Relaxed structures: Cd3Se2Te

A uniaxial stress strained Cd3Se2Te along [0001]. Positive strain is tensile. Indices refer to the conventional cell of the ordered crystal (P3m1). On the cubic axes of the simpler crystal in which Se and Te aren't told apart, [0001] is of the type <111>. The atoms and the rest of the lattice relaxed, so that the only stress is the imposed one.

Cd3Se2Te (P3m1), relaxed in PBEsol (VASP):
{"group": "P3m1", "cell": {"a": 4.402, "c": 10.781}, "sites": [["Cd", "1a", 0, 0, 0.9867], ["Cd", "1b", "1/3", "2/3", 0.3476], ["Cd", "1c", "2/3", "1/3", 0.6661], ["Se", "1b", "1/3", "2/3", 0.5914], ["Se", "1c", "2/3", "1/3", 0.9112], ["Te", "1a", 0, 0, 0.247]]}

Cd3Se2Te (P3m1), +0.75% uniaxial strain along [0001], relaxed in PBEsol (VASP):
{"group": "P3m1", "cell": {"a": 4.392, "c": 10.866}, "sites": [["Cd", "1a", 0, 0, 0.9875], ["Cd", "1b", "1/3", "2/3", 0.3482], ["Cd", "1c", "2/3", "1/3", 0.6668], ["Se", "1b", "1/3", "2/3", 0.5906], ["Se", "1c", "2/3", "1/3", 0.9105], ["Te", "1a", 0, 0, 0.2464]]}

Cd3Se2Te (P3m1), +1.5% uniaxial strain along [0001], relaxed in PBEsol (VASP):
{"group": "P3m1", "cell": {"a": 4.382, "c": 10.946}, "sites": [["Cd", "1a", 0, 0, 0.988], ["Cd", "1b", "1/3", "2/3", 0.3489], ["Cd", "1c", "2/3", "1/3", 0.6675], ["Se", "1b", "1/3", "2/3", 0.5899], ["Se", "1c", "2/3", "1/3", 0.9099], ["Te", "1a", 0, 0, 0.2458]]}

Cd3Se2Te (P3m1), +2.25% uniaxial strain along [0001], relaxed in PBEsol (VASP):
{"group": "P3m1", "cell": {"a": 4.372, "c": 11.027}, "sites": [["Cd", "1a", 0, 0, 0.9885], ["Cd", "1b", "1/3", "2/3", 0.3496], ["Cd", "1c", "2/3", "1/3", 0.6681], ["Se", "1b", "1/3", "2/3", 0.5893], ["Se", "1c", "2/3", "1/3", 0.9093], ["Te", "1a", 0, 0, 0.2452]]}

Cd3Se2Te (P3m1), +2.25% uniaxial strain along [0001], other dimensions held, relaxed in PBEsol (VASP):
{"group": "P3m1", "cell": {"a": 4.401, "c": 11.027}, "sites": [["Cd", "1a", 0, 0, 0.9881], ["Cd", "1b", "1/3", "2/3", 0.349], ["Cd", "1c", "2/3", "1/3", 0.6677], ["Se", "1b", "1/3", "2/3", 0.5896], ["Se", "1c", "2/3", "1/3", 0.9097], ["Te", "1a", 0, 0, 0.2459]]}
